Relaxed structures: NaAuSe2

In NaAuSe2, every Se atom was replaced by O, S or Te. Each began in the structure of NaAuSe2, and the atoms and the lattice relaxed within its symmetry.

NaAuSe2 (C2/m), relaxed in PBEsol (VASP):
{"group": "C2/m", "cell": {"a": 9.533, "b": 3.784, "c": 6.864, "beta": 123.53}, "sites": [["Au", "2c", 0, 0, 0.5], ["Na", "2a", 0, 0, 0], ["Se", "4i", 0.1297, 0.5, 0.7825]]}

NaAuSe2 (C2/m), relaxed in optPBE-vdW (VASP):
{"group": "C2/m", "cell": {"a": 9.254, "b": 3.835, "c": 6.93, "beta": 119.48}, "sites": [["Au", "2c", 0, 0, 0.5], ["Na", "2a", 0, 0, 0], ["Se", "4i", 0.1295, 0.5, 0.7728]]}

NaAuSe2 (C2/m), relaxed in r2SCAN (VASP):
{"group": "C2/m", "cell": {"a": 9.138, "b": 3.75, "c": 6.937, "beta": 118.78}, "sites": [["Au", "2c", 0, 0, 0.5], ["Na", "2a", 0, 0, 0], ["Se", "4i", 0.1278, 0.5, 0.7668]]}

NaAuO2 (C2/m), relaxed in PBEsol (VASP):
{"group": "C2/m", "cell": {"a": 6.63, "b": 3.017, "c": 6.147, "beta": 119.07}, "sites": [["Au", "2c", 0, 0, 0.5], ["Na", "2a", 0, 0, 0], ["O", "4i", 0.0899, 0.5, 0.7463]]}

NaAuO2 (C2/m), relaxed in optPBE-vdW (VASP):
{"group": "C2/m", "cell": {"a": 6.689, "b": 3.064, "c": 6.206, "beta": 118.95}, "sites": [["Au", "2c", 0, 0, 0.5], ["Na", "2a", 0, 0, 0], ["O", "4i", 0.0902, 0.5, 0.749]]}

NaAuS2 (C2/m), relaxed in optPBE-vdW (VASP):
{"group": "C2/m", "cell": {"a": 8.452, "b": 3.586, "c": 6.99, "beta": 118.36}, "sites": [["Au", "2c", 0, 0, 0.5], ["Na", "2a", 0, 0, 0], ["S", "4i", 0.1165, 0.5, 0.7574]]}

NaAuS2 (C2/m), relaxed in r2SCAN (VASP):
{"group": "C2/m", "cell": {"a": 8.391, "b": 3.532, "c": 6.943, "beta": 117.96}, "sites": [["Au", "2c", 0, 0, 0.5], ["Na", "2a", 0, 0, 0], ["S", "4i", 0.1163, 0.5, 0.7546]]}

NaAuTe2 (C2/m), relaxed in optPBE-vdW (VASP):
{"group": "C2/m", "cell": {"a": 10.085, "b": 4.151, "c": 6.722, "beta": 114.83}, "sites": [["Au", "2c", 0, 0, 0.5], ["Na", "2a", 0, 0, 0], ["Te", "4i", 0.1461, 0.5, 0.7656]]}

NaAuS2 (C2/m), held on the lattice of NaAuSe2, relaxed in PBEsol (VASP):
{"group": "C2/m", "cell": {"a": 9.533, "b": 3.784, "c": 6.863, "beta": 123.53}, "sites": [["Au", "2c", 0, 0, 0.5], ["Na", "2a", 0, 0, 0], ["S", "4i", 0.1184, 0.5, 0.7593]]}

NaAuS2 (C2/m), held on the lattice of NaAuSe2, relaxed in optPBE-vdW (VASP):
{"group": "C2/m", "cell": {"a": 9.255, "b": 3.835, "c": 6.933, "beta": 119.53}, "sites": [["Au", "2c", 0, 0, 0.5], ["Na", "2a", 0, 0, 0], ["S", "4i", 0.1161, 0.5, 0.7518]]}

NaAuS2 (C2/m), held on the lattice of NaAuSe2, relaxed in r2SCAN (VASP):
{"group": "C2/m", "cell": {"a": 9.137, "b": 3.75, "c": 6.94, "beta": 118.79}, "sites": [["Au", "2c", 0, 0, 0.5], ["Na", "2a", 0, 0, 0], ["S", "4i", 0.1136, 0.5, 0.7472]]}
